Crystal record: SrCo2As2O8 (P-1)

The starting structure is Materials Project mp-1193940.

Method
VASP relaxed the atoms and the lattice in PBE+U, with PBE PAW potentials (O, Co, As, Sr_sv), a 520 eV cutoff, Gaussian smearing of 0.05 eV, U = 3.32 eV on Co d and 4×4×3 k-points along the computed cell's own vectors. r2SCAN was run once at that geometry, with no U, from the same starting spins. The spins are collinear and spin–orbit coupling is left out, so no moment has an orbital part. An atom's moment is the part within a sphere round it, so the atoms' moments needn't add up to the cell's. In a test, such moments on V to Ni lay typically 0.2 to 0.4 μB from measured ordered moments. In a test, a search of spin orders like the one below ended with antiparallel spins for three in four known antiferromagnets, and with parallel ones for seven in eight ferromagnets.

Computing times, on virtual CPUs of a shared server
Method | k-points | Work | Runs | Total CPU time
PBE+U (VASP) | 4×4×3 | 1 cell of 26 atoms, relaxed | 9 | 26 h
r2SCAN (VASP) | 4×4×3 | 1 cell of 26 atoms, fixed geometry | 1 | 3.1 h
A total includes any relaxation, mostly from another method's geometry, and further runs for band edges, spin states, other properties or references, whose cells and meshes can differ.

The PBE+U formation energy is against the pure elements, each relaxed by the same method but with no U on Co. It includes the fitted corrections of Wang et al. (2021) that the Materials Project uses: −0.687 eV for each O and −1.638 eV for each Co. In a test on known compounds, such values lay typically 0.05 eV per atom from measured enthalpies, and over 0.18 in one case of ten. It doesn't show whether the crystal is stable against other compounds.

Results
Property | Method and value
Net spin moment of the 26-atom cell | PBE+U gives 0.00 μB, r2SCAN gives 0.00 μB
Formation energy | PBE+U gives −1.969 eV/atom
Volume | PBE+U gives 13.48 Å³ per atom

In PBE+U the state given has antiparallel spins that cancel, and a gap at the computed k-points. Its spins started with sizes of 4 μB on Co. The crystal was first relaxed from a start with parallel spins, and two other patterns of signs were then tried at that geometry. The lower lay 33 meV per atom of Co below the first state, so it was relaxed in its turn and is the one given. The first had parallel spins, with a net moment of 12.00 μB for this cell. An order that wasn't tried may lie lower. The relaxation kept the symmetry of the atoms and their starting spins. Any distortions of under 0.02 Å were then averaged out.

Structure
The crystal is triclinic, P-1 (No. 2), with a = 5.723 Å, b = 7.254 Å, c = 9.545 Å, α = 107.2°, β = 106.6°, γ = 98.8°. These and the sites are of the conventional cell, and the computed one has 26 atoms.

Element | Site | Position | Spin moment in PBE+U (μB) | Spin moment in r2SCAN (μB)
O | 2i | 0.0485, 0.3183, 0.9191 | 0.00 | 0.00
O | 2i | 0.5893, 0.3171, 0.0603 | −0.01 | −0.01
O | 2i | 0.2389, 0.0735, 0.1349 | 0.05 | 0.06
O | 2i | 0.7683, 0.0762, 0.2033 | −0.01 | −0.01
O | 2i | 0.1027, 0.4437, 0.2619 | 0.03 | 0.04
O | 2i | 0.5278, 0.2276, 0.7028 | −0.03 | −0.04
O | 2i | 0.6183, 0.3770, 0.3861 | 0.00 | 0.00
O | 2i | 0.0406, 0.8372, 0.3808 | −0.02 | −0.02
Co | 2i | 0.9273, 0.2014, 0.0595 | 2.72 | 2.68
Co | 2i | 0.3218, 0.2225, 0.8428 | −2.72 | −2.67
As | 2i | 0.5461, 0.2196, 0.2002 | 0.00 | 0.00
As | 2i | 0.1543, 0.6802, 0.2573 | 0.00 | 0.00
Sr | 2i | 0.2001, 0.2477, 0.4500 | 0.00 | 0.00